Relaxed structures: CdGeN2

In CdGeN2, every Cd atom was replaced by Zn or Hg. Each began in the structure of CdGeN2, and the atoms and the lattice relaxed within its symmetry.

HgGeN2 (P3m1), relaxed in PBEsol (VASP):
{"group": "P3m1", "cell": {"a": 3.272, "c": 5.923}, "sites": [["Ge", "1a", 0, 0, 0.5207], ["Hg", "1c", "2/3", "1/3", 0.0206], ["N", "1a", 0, 0, 0.8176], ["N", "1c", "2/3", "1/3", 0.4011]]}

HgGeN2 (P3m1), held on the lattice of CdGeN2, relaxed in PBEsol (VASP):
{"group": "P3m1", "cell": {"a": 3.279, "c": 5.776}, "sites": [["Ge", "1a", 0, 0, 0.5178], ["Hg", "1c", "2/3", "1/3", 0.0195], ["N", "1a", 0, 0, 0.8205], ["N", "1c", "2/3", "1/3", 0.4022]]}
